Relaxed structures: Zr2Nb2WC5

In Zr2Nb2WC5, every W atom was replaced by Cr or Mo. Each began in the structure of Zr2Nb2WC5, and the atoms and the lattice relaxed within its symmetry.

Zr2Nb2WC5 (R-3m), relaxed in PBEsol (VASP):
{"group": "R-3m", "cell": {"a": 3.199, "c": 39.058}, "sites": [["C", "3a", 0, 0, 0], ["C", "6c", 0, 0, 0.197], ["C", "6c", 0, 0, 0.404], ["Nb", "6c", 0, 0, 0.1031], ["W", "3b", 0, 0, 0.5], ["Zr", "6c", 0, 0, 0.2984]]}

Zr2Nb2WC5 (R-3m), relaxed in revPBE (SIESTA):
{"group": "R-3m", "cell": {"a": 3.231, "c": 39.432}, "sites": [["C", "3a", 0, 0, 0], ["C", "6c", 0, 0, 0.1972], ["C", "6c", 0, 0, 0.4042], ["Nb", "6c", 0, 0, 0.1031], ["W", "3b", 0, 0, 0.5], ["Zr", "6c", 0, 0, 0.2984]]}

Zr2Nb2CrC5 (R-3m), relaxed in PBEsol (VASP) (doubtful):
{"group": "R-3m", "cell": {"a": 3.192, "c": 37.914}, "sites": [["C", "3a", 0, 0, 0], ["C", "6c", 0, 0, 0.1939], ["C", "6c", 0, 0, 0.4061], ["Cr", "3b", 0, 0, 0.5], ["Nb", "6c", 0, 0, 0.1071], ["Zr", "6c", 0, 0, 0.2972]]}

Zr2Nb2CrC5 (R-3m), relaxed in revPBE (SIESTA) (doubtful):
{"group": "R-3m", "cell": {"a": 3.223, "c": 38.333}, "sites": [["C", "3a", 0, 0, 0], ["C", "6c", 0, 0, 0.1945], ["C", "6c", 0, 0, 0.4062], ["Cr", "3b", 0, 0, 0.5], ["Nb", "6c", 0, 0, 0.107], ["Zr", "6c", 0, 0, 0.2973]]}

Zr2Nb2MoC5 (R-3m), relaxed in PBEsol (VASP):
{"group": "R-3m", "cell": {"a": 3.201, "c": 38.981}, "sites": [["C", "3a", 0, 0, 0], ["C", "6c", 0, 0, 0.1973], ["C", "6c", 0, 0, 0.4041], ["Mo", "3b", 0, 0, 0.5], ["Nb", "6c", 0, 0, 0.1034], ["Zr", "6c", 0, 0, 0.2984]]}

Zr2Nb2MoC5 (R-3m), relaxed in revPBE (SIESTA):
{"group": "R-3m", "cell": {"a": 3.234, "c": 39.345}, "sites": [["C", "3a", 0, 0, 0], ["C", "6c", 0, 0, 0.1977], ["C", "6c", 0, 0, 0.4044], ["Mo", "3b", 0, 0, 0.5], ["Nb", "6c", 0, 0, 0.1035], ["Zr", "6c", 0, 0, 0.2984]]}
